Computed properties of ZrNbAl (P4/nmm)

ZrNbAl was modelled from ZrNbGa (P4/nmm) by replacing Ga by Al.

Method
r2SCAN: meta-GGA DFT (VASP), gave the structure
PBEsol: plane-wave DFT (VASP), relaxed for itself
PBEsol+SOC: plane-wave DFT (GPAW), at the r2SCAN geometry
PET-MAD-S 1.6: machine-learned potential, relaxed for itself

Computing times, on virtual CPUs of a shared Intel Xeon server
Method | k-points | One run
r2SCAN (VASP) | 10×10×5 | not given
PBEsol (VASP) | 10×10×5 | not given
PBEsol+SOC (GPAW) | 10×10×5 | 2.3 min on 4 CPUs
SCAN (VASP) | 10×10×5 | not given
PET-MAD-S 1.6 | n/a | under 1 s on 1 CPU
PBEsol+DMFT (w2dynamics) | 10×10×6 | not given
One run is the wall time to compute the 6-atom cell from scratch, at fixed geometry with those k-points, plus any analysis of its bands, orbitals and charges, which differs between methods. DMFT's k-points and times are for primitive cells, which can have fewer atoms, and one run covers its bands and all the iterations of its loop.

A machine-learned potential finds that this structure, once disturbed, distorts and gains at least 11 meV per atom. Optical values are for the mean permittivity over polarisations, from direct transitions, broadened by 0.1 eV or more, and lack excitons, local fields and phonons. They have a k-mesh of their own (18×18×10), which can leave them a few per cent off. Free electrons have Gaussian fillings of 0.2 eV here, and an assumed damping of 0.1 eV. In tests on known metals, the reflectance of orange or red light was typically 5 points off, but up to 30 in coloured ones such as copper and gold. In tests on known crystals, the index and extinction at 193 nm were typically 0.1 off, and at times 0.6. The density of states is a broadened average over interpolated bands, and can be 20% or more from the value at the Fermi level itself.

Structure
The crystal is tetragonal (P4/nmm). Its primitive cell in extended XYZ format, in Å:
6
Lattice="3.8801 0 0 0 3.8801 0 0 0 7.7331" pbc="T T T"
Al 1.94 0 5.699
Al 0 1.94 2.034
Zr 1.94 0 2.785
Zr 0 1.94 4.948
Nb 0 0 0
Nb 1.94 1.94 0

Properties
Property | r2SCAN | PBEsol | PBEsol+SOC | PET-MAD-S 1.6
Formation energy (eV/atom) | −0.339 | −0.284 | n/a | −0.322
Volume per atom (Å³) | 19.40 | 18.94 | n/a | 19.82
Reflectance at 589 nm (%) | 48.6 | 50.0 | n/a | n/a
Refractive index at 589 nm | 2.94 | 3.25 | n/a | n/a
Extinction coefficient at 193 nm | 1.89 | 1.88 | n/a | n/a
Density of states within 0.4 eV of E_F (states/eV per atom) | 0.82 | 0.86 | 0.89 | n/a

It has no band gap in r2SCAN, and the states at the Fermi level are mainly Zr d and Nb d. Dynamical mean-field theory (PBEsol+DMFT in w2dynamics; U = 3 eV and J = 0.48 eV on Nb d) describes the paramagnet at 600 K. Such results depend on U and J. The paramagnet is a Fermi liquid. It has a mass enhancement of 1.1 and no large unscreened d moment.

Stability
At 0 K, PET-MAD-S 1.6 finds it unstable against strain.